Relaxed structures: GaAl3P2As2

Hydrostatic pressure was applied to GaAl3P2As2. The atoms and the lattice relaxed at each pressure.

GaAl3P2As2 (Amm2), relaxed in r2SCAN (VASP):
{"group": "Amm2", "cell": {"a": 3.939, "b": 7.876, "c": 11.138}, "sites": [["Al", "2a", 0, 0, 0.5046], ["Al", "4e", 0.5, 0.2498, 0.7458], ["As", "4d", 0, 0.2492, 0.3748], ["Ga", "2a", 0, 0, 0.0039], ["P", "2b", 0.5, 0, 0.1253], ["P", "2b", 0.5, 0, 0.6251]]}

GaAl3P2As2 (Amm2), relaxed in TM (VASP):
{"group": "Amm2", "cell": {"a": 3.923, "b": 7.849, "c": 11.095}, "sites": [["Al", "2a", 0, 0, 0.5037], ["Al", "4e", 0.5, 0.2488, 0.7454], ["As", "4d", 0, 0.2497, 0.8748], ["Ga", "2a", 0, 0, 0.0054], ["P", "2b", 0.5, 0, 0.1263], ["P", "2b", 0.5, 0, 0.6241]]}

GaAl3P2As2 (Amm2), at 2 GPa, relaxed in r2SCAN (VASP):
{"group": "Amm2", "cell": {"a": 3.909, "b": 7.816, "c": 11.053}, "sites": [["Al", "2a", 0, 0, 0.5047], ["Al", "4e", 0.5, 0.2499, 0.7457], ["As", "4d", 0, 0.2491, 0.3748], ["Ga", "2a", 0, 0, 0.0038], ["P", "2b", 0.5, 0, 0.1252], ["P", "2b", 0.5, 0, 0.6252]]}

GaAl3P2As2 (Amm2), at 2 GPa, relaxed in PBEsol (VASP):
{"group": "Amm2", "cell": {"a": 3.906, "b": 7.813, "c": 11.045}, "sites": [["Al", "2a", 0, 0, 0.5049], ["Al", "4e", 0.5, 0.25, 0.2455], ["As", "4d", 0, 0.2495, 0.375], ["Ga", "2a", 0, 0, 0.0041], ["P", "2b", 0.5, 0, 0.1247], ["P", "2b", 0.5, 0, 0.6252]]}

GaAl3P2As2 (Amm2), at 2 GPa, relaxed in TM (VASP):
{"group": "Amm2", "cell": {"a": 3.894, "b": 7.788, "c": 11.019}, "sites": [["Al", "2a", 0, 0, 0.5039], ["Al", "4e", 0.5, 0.249, 0.7454], ["As", "4d", 0, 0.2499, 0.8748], ["Ga", "2a", 0, 0, 0.0053], ["P", "2b", 0.5, 0, 0.1261], ["P", "2b", 0.5, 0, 0.6243]]}

GaAl3P2As2 (Amm2), at 4 GPa, relaxed in r2SCAN (VASP):
{"group": "Amm2", "cell": {"a": 3.881, "b": 7.762, "c": 10.975}, "sites": [["Al", "2a", 0, 0, 0.505], ["Al", "4e", 0.5, 0.25, 0.2457], ["As", "4d", 0, 0.249, 0.3748], ["Ga", "2a", 0, 0, 0.0037], ["P", "2b", 0.5, 0, 0.125], ["P", "2b", 0.5, 0, 0.6254]]}

GaAl3P2As2 (Amm2), at 4 GPa, relaxed in PBEsol (VASP):
{"group": "Amm2", "cell": {"a": 3.878, "b": 7.757, "c": 10.964}, "sites": [["Al", "2a", 0, 0, 0.505], ["Al", "4e", 0.5, 0.2499, 0.2454], ["As", "4d", 0, 0.2495, 0.375], ["Ga", "2a", 0, 0, 0.0042], ["P", "2b", 0.5, 0, 0.1246], ["P", "2b", 0.5, 0, 0.6253]]}

GaAl3P2As2 (Amm2), at 4 GPa, relaxed in TM (VASP):
{"group": "Amm2", "cell": {"a": 3.868, "b": 7.733, "c": 10.933}, "sites": [["Al", "2a", 0, 0, 0.5047], ["Al", "4e", 0.5, 0.2497, 0.7454], ["As", "4d", 0, 0.2494, 0.3748], ["Ga", "2a", 0, 0, 0.0044], ["P", "2b", 0.5, 0, 0.1254], ["P", "2b", 0.5, 0, 0.625]]}

GaAl3P2As2 (Amm2), at 6 GPa, relaxed in r2SCAN (VASP):
{"group": "Amm2", "cell": {"a": 3.857, "b": 7.712, "c": 10.903}, "sites": [["Al", "2a", 0, 0, 0.505], ["Al", "4e", 0.5, 0.2499, 0.2457], ["As", "4d", 0, 0.2489, 0.3748], ["Ga", "2a", 0, 0, 0.0037], ["P", "2b", 0.5, 0, 0.1249], ["P", "2b", 0.5, 0, 0.6254]]}

GaAl3P2As2 (Amm2), at 6 GPa, relaxed in PBEsol (VASP):
{"group": "Amm2", "cell": {"a": 3.852, "b": 7.705, "c": 10.89}, "sites": [["Al", "2a", 0, 0, 0.505], ["Al", "4e", 0.5, 0.2499, 0.2454], ["As", "4d", 0, 0.2495, 0.375], ["Ga", "2a", 0, 0, 0.0042], ["P", "2b", 0.5, 0, 0.1245], ["P", "2b", 0.5, 0, 0.6253]]}
